Relaxed structures: WMoO6

Hydrostatic pressure was applied to WMoO6. The atoms and the lattice relaxed at each pressure.

WMoO6 (Amm2), relaxed in vdW-DF2 (SIESTA):
{"group": "Amm2", "cell": {"a": 7.507, "b": 5.611, "c": 5.682}, "sites": [["Mo", "2b", 0.5, 0, 0.9224], ["O", "4c", 0.2507, 0, 0.0012], ["O", "4d", 0, 0.2473, 0.274], ["O", "4e", 0.5, 0.2465, 0.7276], ["W", "2a", 0, 0, 0.0719]]}

WMoO6 (Amm2), at 1.5 GPa, relaxed in PBE (VASP):
{"group": "Amm2", "cell": {"a": 7.439, "b": 5.529, "c": 5.564}, "sites": [["Mo", "2b", 0.5, 0, 0.9259], ["O", "4c", 0.2516, 0, 0.0021], ["O", "4d", 0, 0.2469, 0.2733], ["O", "4e", 0.5, 0.2448, 0.7293], ["W", "2a", 0, 0, 0.0646]]}

WMoO6 (Amm2), at 1.5 GPa, relaxed in vdW-DF2 (SIESTA):
{"group": "Amm2", "cell": {"a": 7.498, "b": 5.582, "c": 5.645}, "sites": [["Mo", "2b", 0.5, 0, 0.9232], ["O", "4c", 0.2507, 0, 0.0013], ["O", "4d", 0, 0.2483, 0.2748], ["O", "4e", 0.5, 0.2476, 0.7269], ["W", "2a", 0, 0, 0.0709]]}

WMoO6 (Amm2), at 3 GPa, relaxed in PBE (VASP):
{"group": "Amm2", "cell": {"a": 7.426, "b": 5.503, "c": 5.535}, "sites": [["Mo", "2b", 0.5, 0, 0.9262], ["O", "4c", 0.2517, 0, 0.0023], ["O", "4d", 0, 0.2478, 0.2742], ["O", "4e", 0.5, 0.2459, 0.7285], ["W", "2a", 0, 0, 0.0639]]}

WMoO6 (Amm2), at 3 GPa, relaxed in vdW-DF2 (SIESTA):
{"group": "Amm2", "cell": {"a": 7.483, "b": 5.559, "c": 5.615}, "sites": [["Mo", "2b", 0.5, 0, 0.923], ["O", "4c", 0.2508, 0, 0.0014], ["O", "4d", 0, 0.2491, 0.2762], ["O", "4e", 0.5, 0.2484, 0.7255], ["W", "2a", 0, 0, 0.0708]]}

WMoO6 (Amm2), at 4.5 GPa, relaxed in PBE (VASP):
{"group": "Amm2", "cell": {"a": 7.413, "b": 5.481, "c": 5.51}, "sites": [["Mo", "2b", 0.5, 0, 0.9262], ["O", "4c", 0.2518, 0, 0.0026], ["O", "4d", 0, 0.2486, 0.275], ["O", "4e", 0.5, 0.2468, 0.7276], ["W", "2a", 0, 0, 0.0634]]}

WMoO6 (Amm2), at 4.5 GPa, relaxed in vdW-DF2 (SIESTA):
{"group": "Amm2", "cell": {"a": 7.469, "b": 5.539, "c": 5.588}, "sites": [["Mo", "2b", 0.5, 0, 0.9229], ["O", "4c", 0.2509, 0, 0.0016], ["O", "4d", 0, 0.2497, 0.2771], ["O", "4e", 0.5, 0.2492, 0.7246], ["W", "2a", 0, 0, 0.0706]]}

WMoO6 (Amm2), at 6 GPa, relaxed in PBE (VASP):
{"group": "Amm2", "cell": {"a": 7.399, "b": 5.462, "c": 5.487}, "sites": [["Mo", "2b", 0.5, 0, 0.9261], ["O", "4c", 0.2519, 0, 0.0029], ["O", "4d", 0, 0.2492, 0.2759], ["O", "4e", 0.5, 0.2476, 0.7267], ["W", "2a", 0, 0, 0.0631]]}

WMoO6 (Amm2), at 6 GPa, relaxed in vdW-DF2 (SIESTA):
{"group": "Amm2", "cell": {"a": 7.455, "b": 5.52, "c": 5.565}, "sites": [["Mo", "2b", 0.5, 0, 0.9229], ["O", "4c", 0.251, 0, 0.0018], ["O", "4d", 0, 0.2497, 0.7778], ["O", "4e", 0.5, 0.2499, 0.7239], ["W", "2a", 0, 0, 0.0701]]}
